Relaxed structures: Mg2CdZnO4

In Mg2CdZnO4, one O atom in 16 (next to 2 Cd and 4 Mg) was replaced by N, P or Cl. All runs used one cell of 32 atoms, in which the atoms and the lattice relaxed.

Mg2CdZnO4 (P4/mmm), relaxed in r2SCAN+D3(BJ)-ATM:
{"group": "P4/mmm", "cell": {"a": 4.384, "c": 4.387}, "sites": [["Cd", "1c", 0.5, 0.5, 0], ["Mg", "2e", 0, 0.5, 0.5], ["O", "1b", 0, 0, 0.5], ["O", "1d", 0.5, 0.5, 0.5], ["O", "2f", 0, 0.5, 0], ["Zn", "1a", 0, 0, 0]]}

N substituting for O (next to 2 Cd and 4 Mg) in Mg2CdZnO4 (P4/mmm), 1 in 16, spin-polarized, relaxed in r2SCAN:
{"group": "I4/mmm", "cell": {"a": 8.829, "c": 8.703}, "sites": [["Cd", "4d", 0, 0.5, 0.25], ["Cd", "4e", 0, 0, 0.2527], ["Mg", "8i", 0, 0.2495, 0], ["Mg", "8j", 0, 0.2475, 0.5], ["N", "2b", 0, 0, 0.5], ["O", "2a", 0, 0, 0], ["O", "4c", 0, 0.5, 0], ["O", "8h", 0.2466, 0.2466, 0], ["O", "16n", 0, 0.2503, 0.2486], ["Zn", "8f", 0.25, 0.25, 0.25]]}

N substituting for O (next to 2 Cd and 4 Mg) in Mg2CdZnO4 (P4/mmm), 1 in 16, spin-polarized, relaxed in PBEsol:
{"group": "I4/mmm", "cell": {"a": 8.825, "c": 8.689}, "sites": [["Cd", "4d", 0, 0.5, 0.25], ["Cd", "4e", 0, 0, 0.2535], ["Mg", "8i", 0, 0.2499, 0], ["Mg", "8j", 0, 0.2469, 0.5], ["N", "2b", 0, 0, 0.5], ["O", "2a", 0, 0, 0], ["O", "4c", 0, 0.5, 0], ["O", "8h", 0.2467, 0.2467, 0], ["O", "16n", 0, 0.2505, 0.2479], ["Zn", "8f", 0.25, 0.25, 0.25]]}

N substituting for O (next to 2 Cd and 4 Mg) in Mg2CdZnO4 (P4/mmm), 1 in 16, spin-polarized, relaxed in r2SCAN+D3(BJ)-ATM:
{"group": "I4/mmm", "cell": {"a": 8.804, "c": 8.68}, "sites": [["Cd", "4d", 0, 0.5, 0.25], ["Cd", "4e", 0, 0, 0.2528], ["Mg", "8i", 0, 0.2496, 0], ["Mg", "8j", 0, 0.2476, 0.5], ["N", "2b", 0, 0, 0.5], ["O", "2a", 0, 0, 0], ["O", "4c", 0, 0.5, 0], ["O", "8h", 0.2466, 0.2466, 0], ["O", "16n", 0, 0.2503, 0.2485], ["Zn", "8f", 0.25, 0.25, 0.25]]}

P substituting for O (next to 2 Cd and 4 Mg) in Mg2CdZnO4 (P4/mmm), 1 in 16, spin-polarized, relaxed in r2SCAN:
{"group": "I4/mmm", "cell": {"a": 8.937, "c": 8.918}, "sites": [["Cd", "4d", 0, 0.5, 0.25], ["Cd", "4e", 0, 0, 0.2383], ["Mg", "8i", 0, 0.2465, 0], ["Mg", "8j", 0, 0.2702, 0.5], ["O", "2a", 0, 0, 0], ["O", "4c", 0, 0.5, 0], ["O", "8h", 0.2394, 0.2394, 0], ["O", "16n", 0, 0.253, 0.2443], ["P", "2b", 0, 0, 0.5], ["Zn", "8f", 0.25, 0.25, 0.25]]}

P substituting for O (next to 2 Cd and 4 Mg) in Mg2CdZnO4 (P4/mmm), 1 in 16, spin-polarized, relaxed in PBEsol:
{"group": "I4/mmm", "cell": {"a": 8.938, "c": 8.896}, "sites": [["Cd", "4d", 0, 0.5, 0.25], ["Cd", "4e", 0, 0, 0.2382], ["Mg", "8i", 0, 0.2468, 0], ["Mg", "8j", 0, 0.2702, 0.5], ["O", "2a", 0, 0, 0], ["O", "4c", 0, 0.5, 0], ["O", "8h", 0.2395, 0.2395, 0], ["O", "16n", 0, 0.2531, 0.2448], ["P", "2b", 0, 0, 0.5], ["Zn", "8f", 0.25, 0.25, 0.25]]}

P substituting for O (next to 2 Cd and 4 Mg) in Mg2CdZnO4 (P4/mmm), 1 in 16, spin-polarized, relaxed in r2SCAN+D3(BJ)-ATM:
{"group": "I4/mmm", "cell": {"a": 8.912, "c": 8.89}, "sites": [["Cd", "4d", 0, 0.5, 0.25], ["Cd", "4e", 0, 0, 0.2383], ["Mg", "8i", 0, 0.2467, 0], ["Mg", "8j", 0, 0.2701, 0.5], ["O", "2a", 0, 0, 0], ["O", "4c", 0, 0.5, 0], ["O", "8h", 0.2396, 0.2396, 0], ["O", "16n", 0, 0.2529, 0.2443], ["P", "2b", 0, 0, 0.5], ["Zn", "8f", 0.25, 0.25, 0.25]]}

Cl substituting for O (next to 2 Cd and 4 Mg) in Mg2CdZnO4 (P4/mmm), 1 in 16, relaxed in r2SCAN:
{"group": "I4/mmm", "cell": {"a": 8.9, "c": 9.1}, "sites": [["Cd", "4d", 0, 0.5, 0.25], ["Cd", "4e", 0, 0, 0.2324], ["Cl", "2b", 0, 0, 0.5], ["Mg", "8i", 0, 0.2478, 0], ["Mg", "8j", 0, 0.2753, 0.5], ["O", "2a", 0, 0, 0], ["O", "4c", 0, 0.5, 0], ["O", "8h", 0.2446, 0.2446, 0], ["O", "16n", 0, 0.2502, 0.2558], ["Zn", "8f", 0.25, 0.25, 0.25]]}

Cl substituting for O (next to 2 Cd and 4 Mg) in Mg2CdZnO4 (P4/mmm), 1 in 16, relaxed in PBEsol:
{"group": "I4/mmm", "cell": {"a": 8.896, "c": 9.076}, "sites": [["Cd", "4d", 0, 0.5, 0.25], ["Cd", "4e", 0, 0, 0.2325], ["Cl", "2b", 0, 0, 0.5], ["Mg", "8i", 0, 0.248, 0], ["Mg", "8j", 0, 0.2751, 0.5], ["O", "2a", 0, 0, 0], ["O", "4c", 0, 0.5, 0], ["O", "8h", 0.2453, 0.2453, 0], ["O", "16n", 0, 0.2502, 0.2554], ["Zn", "8f", 0.25, 0.25, 0.25]]}

Cl substituting for O (next to 2 Cd and 4 Mg) in Mg2CdZnO4 (P4/mmm), 1 in 16, relaxed in r2SCAN+D3(BJ)-ATM:
{"group": "I4/mmm", "cell": {"a": 8.877, "c": 9.066}, "sites": [["Cd", "4d", 0, 0.5, 0.25], ["Cd", "4e", 0, 0, 0.2324], ["Cl", "2b", 0, 0, 0.5], ["Mg", "8i", 0, 0.248, 0], ["Mg", "8j", 0, 0.2751, 0.5], ["O", "2a", 0, 0, 0], ["O", "4c", 0, 0.5, 0], ["O", "8h", 0.2449, 0.2449, 0], ["O", "16n", 0, 0.2502, 0.2555], ["Zn", "8f", 0.25, 0.25, 0.25]]}
